Triclinic CsTlCu2BrCl3 from first principles

This crystal was built from CsTlCu2Cl4 (I222) by replacing 25% of the Cl by Br in an ordered pattern.

Structure relaxed by r2SCAN in a DFT program. Relaxed separately: the hybrid HSE06 and PBEsol.

Computing times, on virtual CPUs of a shared AMD EPYC server
Method | k-points | One run
r2SCAN | 5×5×5 | 3.4 min on 1 CPU
PBEsol | 5×5×5 | 2.1 min on 1 CPU
HSE06 | 3×3×3 | 1.9 min on 1 CPU
One run is the wall time to compute the 8-atom cell from scratch, at fixed geometry with those k-points, plus any analysis of its bands, orbitals and charges, which differs between methods. Semilocal runs correct the energies, forces and stresses of HSE06 for a coarse k-mesh, and a single run's time leaves them out.

Spin-orbit coupling is left out of the properties listed below, though the crystal holds Tl. The formation energy's elemental references include the Br2 molecule.

The crystal is triclinic (P1). Its primitive cell in fractional coordinates:
a, b, c = 7.012, 6.742, 7.237 Å; α, β, γ = 113.95°, 109.91°, 106.52°
Br 0.1009 0 0.5173
Cl 0.4749 0.5915 0.4734
Cl 0.8636 0.3914 0.8615
Cl 0.5272 0.0077 0.1208
Cu 0.6565 0.1629 0.4866
Cu 0.3371 0.8365 0.4936
Cs 0.9972 0.9974 0.9951
Tl 0.5425 0.5125 0.0518

Cs has 2 Br at 3.59 to 3.77 and 6 Cl at 3.41 to 3.72 Å; Tl has 2 Br at 3.38 to 3.49 and 4 Cl at 3.10 to 3.61 Å.

Property | r2SCAN | HSE06 | PBEsol
Band gap (eV) | 2.90 | 4.19 | 2.63
Formation energy (eV/atom) | −1.114 | −1.110 | −0.938
Volume per atom (Å³) | 31.99 | 34.44 | 30.89
Bulk modulus (GPa) | n/a | n/a | 10
Harmonic-mean hole mass (m_e) | 2.38 | n/a | 2.19
Long-wavelength refractive index | n/a | n/a | 1.90

In r2SCAN the gap is indirect; the valence edge is mainly Cu d; the conduction edge is mainly Tl p.

At 0 K, r2SCAN finds no imaginary vibration at the zone centre, though PBEsol finds a vibration that is very soft or unstable.